Computed properties of ReMoWSe9 (P3m1)

This crystal was modelled from ReO3 (Pm-3m) by replacing 66.7% of the Re by W in an ordered pattern, then replacing 50% of the W by Mo in an ordered pattern, then replacing O by Se.

We optimised the atoms and lattice with plane-wave r2SCAN in VASP, keeping the symmetry. For comparison we relaxed it with LDA (GPAW), the machine-learned potential PET-MAD-S 1.6 and PBE (VASP).

Computing times, on virtual CPUs of a shared server
Method | k-points | One run
r2SCAN (VASP) | 6×6×4 | not given
r2SCAN (GPAW) | 6×6×4 | 10 min on 8 CPUs
LDA (GPAW) | 6×6×4 | 3.5 min on 8 CPUs
rSCAN (VASP) | 6×6×4 | not given
PET-MAD-S 1.6 | n/a | under 1 s on 1 CPU
One run is the wall time to compute the 12-atom cell from scratch, at fixed geometry with those k-points, plus any analysis of its bands, orbitals and charges, which differs between methods.

A machine-learned potential finds that this structure, once disturbed, distorts and gains at least 188 meV per atom. The density of states is a broadened average over interpolated bands, and can be 20% or more from the value at the Fermi level itself. The orbitals' densities at the program's own Fermi level add up to more than the r2SCAN density of states. Two such values in three are over 10% too low, and some by half.

data_ReMoWSe9
_symmetry_space_group_name_H-M 'P3m1'
_symmetry_Int_Tables_number 156
_cell_length_a 6.894
_cell_length_b 6.894
_cell_length_c 9.027
_cell_angle_alpha 90
_cell_angle_beta 90
_cell_angle_gamma 120
loop_
_atom_site_label
_atom_site_fract_x
_atom_site_fract_y
_atom_site_fract_z
Se1 0.1787 0.3573 0.8471
Se2 0.306 0.153 0.1918
Se3 0.5122 0.0244 0.5184
Mo1 0 0 0.9385
Re1 0.6667 0.3333 0.2754
W1 0.3333 0.6667 0.614

At 0 K, local-orbital PBE in the program CP2K finds it unstable, with imaginary vibration at the zone centre (down to 51i cm⁻¹). In r2SCAN it is unstable against its elements.

Property | r2SCAN | LDA | PET-MAD-S 1.6 | PBE
Formation energy (eV/atom) | 0.188 | 0.257 | n/a | 0.201
Volume per atom (Å³) | 30.96 | 28.26 | 30.84 | 30.87
Density of states within 0.4 eV of E_F (states/eV per atom) | 0.62 | 0.68 | n/a | 0.71
Highest phonon at Γ (cm⁻¹) | n/a | n/a | 307 | n/a

It has no band gap in r2SCAN, and the states at the Fermi level are mainly Se p and Re d.